Crystal record: Ba3LaO4 (Pmn21)

The starting structure is a calculated one from the Alexandria database (agm003555868).

Method
We optimised the atoms and lattice with plane-wave r2SCAN in VASP, keeping the symmetry. We then ran the hybrid HSE06 (VASP) on the result. For comparison we relaxed it with PBEsol (Quantum ESPRESSO).

Computing times, on virtual CPUs of a shared Intel Xeon server
Method | k-points | One run
r2SCAN (VASP) | 4×4×6 | not given
r2SCAN (GPAW) | 4×4×6 | 82 min on 8 CPUs
PBEsol (Quantum ESPRESSO) | 4×4×6 | not given
HSE06 (VASP) | 4×4×6 | not given
One run is the wall time to compute the 16-atom cell from scratch, at fixed geometry with those k-points, plus any analysis of its bands, orbitals and charges, which differs between methods. HSE06 (VASP) takes its exact exchange from every second k-point along each axis.

HSE06 tends to make a metal's bands too wide and its moments too large, so a GGA is often nearer to measurement. The density of states is a broadened average over interpolated bands, and can be 20% or more from the value at the Fermi level itself.

Structure
The crystal is orthorhombic (Pmn21). Its primitive cell in POSCAR format:
Ba3LaO4
1.0
9.0556 0 0
0 7.6884 0
0 0 5.4788
O Ba La
8 6 2
Direct
0 0.8716 0.5048
0.5 0.1284 0.0048
0 0.1701 0.046
0.5 0.8299 0.546
0.2308 0.309 0.5033
0.2692 0.691 0.0033
0.7692 0.309 0.5033
0.7308 0.691 0.0033
0 0.8344 0.0039
0.5 0.1656 0.5039
0.2463 0.6657 0.5041
0.2537 0.3343 0.0041
0.7537 0.6657 0.5041
0.7463 0.3343 0.0041
0 0.1757 0.4919
0.5 0.8243 0.9919

Properties
Property | Method and value
Formation energy (eV/atom) | r2SCAN gives −2.840, PBEsol gives −2.632
Volume per atom (Å³) | r2SCAN gives 23.84, PBEsol gives 23.36
Density of states within 0.4 eV of E_F (states/eV per atom) | r2SCAN gives 0.44, HSE06 gives 0.34, PBEsol gives 0.44

It has no band gap in r2SCAN. It has none in HSE06 either. The machine-learned potential MACE-MPA-0 has no result, as it relaxes the parent to another structure.

Stability
At 0 K, local-orbital PBEsol in the program SIESTA finds no imaginary vibration at the zone centre.